Relaxed structures: Ga7P4As2Sb

A uniaxial stress strained Ga7P4As2Sb along [0001]. Positive strain is tensile. Indices refer to the conventional cell of the ordered crystal (R3m). The atoms and the rest of the lattice relaxed, so that the only stress is the imposed one.

Ga7P4As2Sb (R3m), -1.5% uniaxial strain along [0001], relaxed in PBE (VASP):
{"group": "R3m", "cell": {"a": 4.024, "c": 67.908}, "sites": [["As", "3a", 0, 0, 0.1049], ["As", "3a", 0, 0, 0.2534], ["Ga", "3a", 0, 0, 0.0019], ["Ga", "3a", 0, 0, 0.1411], ["Ga", "3a", 0, 0, 0.2898], ["Ga", "3a", 0, 0, 0.426], ["Ga", "3a", 0, 0, 0.5747], ["Ga", "3a", 0, 0, 0.7139], ["Ga", "3a", 0, 0, 0.853], ["P", "3a", 0, 0, 0.3912], ["P", "3a", 0, 0, 0.679], ["P", "3a", 0, 0, 0.8185], ["P", "3a", 0, 0, 0.9669], ["Sb", "3a", 0, 0, 0.5357]]}

Ga7P4As2Sb (R3m), -0.75% uniaxial strain along [0001], relaxed in PBE (VASP):
{"group": "R3m", "cell": {"a": 4.018, "c": 68.425}, "sites": [["As", "3a", 0, 0, 0.7466], ["As", "3a", 0, 0, 0.8951], ["Ga", "3a", 0, 0, 0.147], ["Ga", "3a", 0, 0, 0.2861], ["Ga", "3a", 0, 0, 0.4254], ["Ga", "3a", 0, 0, 0.574], ["Ga", "3a", 0, 0, 0.7102], ["Ga", "3a", 0, 0, 0.859], ["Ga", "3a", 0, 0, 0.9982], ["P", "3a", 0, 0, 0.033], ["P", "3a", 0, 0, 0.1815], ["P", "3a", 0, 0, 0.3209], ["P", "3a", 0, 0, 0.6087], ["Sb", "3a", 0, 0, 0.4643]]}

Ga7P4As2Sb (R3m), +0.75% uniaxial strain along [0001], relaxed in PBE (VASP):
{"group": "R3m", "cell": {"a": 4.008, "c": 69.459}, "sites": [["As", "3a", 0, 0, 0.7465], ["As", "3a", 0, 0, 0.895], ["Ga", "3a", 0, 0, 0.1472], ["Ga", "3a", 0, 0, 0.2862], ["Ga", "3a", 0, 0, 0.4255], ["Ga", "3a", 0, 0, 0.5741], ["Ga", "3a", 0, 0, 0.7103], ["Ga", "3a", 0, 0, 0.859], ["Ga", "3a", 0, 0, 0.9983], ["P", "3a", 0, 0, 0.0329], ["P", "3a", 0, 0, 0.1814], ["P", "3a", 0, 0, 0.3208], ["P", "3a", 0, 0, 0.6086], ["Sb", "3a", 0, 0, 0.4643]]}

Ga7P4As2Sb (R3m), +1.5% uniaxial strain along [0001], relaxed in PBE (VASP):
{"group": "R3m", "cell": {"a": 4.003, "c": 69.976}, "sites": [["As", "3a", 0, 0, 0.7464], ["As", "3a", 0, 0, 0.8949], ["Ga", "3a", 0, 0, 0.1472], ["Ga", "3a", 0, 0, 0.2862], ["Ga", "3a", 0, 0, 0.4256], ["Ga", "3a", 0, 0, 0.5742], ["Ga", "3a", 0, 0, 0.7104], ["Ga", "3a", 0, 0, 0.8591], ["Ga", "3a", 0, 0, 0.9983], ["P", "3a", 0, 0, 0.0328], ["P", "3a", 0, 0, 0.1813], ["P", "3a", 0, 0, 0.3207], ["P", "3a", 0, 0, 0.6085], ["Sb", "3a", 0, 0, 0.4643]]}

Ga7P4As2Sb (R3m), +1.5% uniaxial strain along [0001], other dimensions held, relaxed in PBE (VASP):
{"group": "R3m", "cell": {"a": 4.013, "c": 69.976}, "sites": [["As", "3a", 0, 0, 0.7464], ["As", "3a", 0, 0, 0.8949], ["Ga", "3a", 0, 0, 0.1472], ["Ga", "3a", 0, 0, 0.2862], ["Ga", "3a", 0, 0, 0.4256], ["Ga", "3a", 0, 0, 0.5742], ["Ga", "3a", 0, 0, 0.7104], ["Ga", "3a", 0, 0, 0.8591], ["Ga", "3a", 0, 0, 0.9983], ["P", "3a", 0, 0, 0.0329], ["P", "3a", 0, 0, 0.1813], ["P", "3a", 0, 0, 0.3207], ["P", "3a", 0, 0, 0.6085], ["Sb", "3a", 0, 0, 0.4643]]}
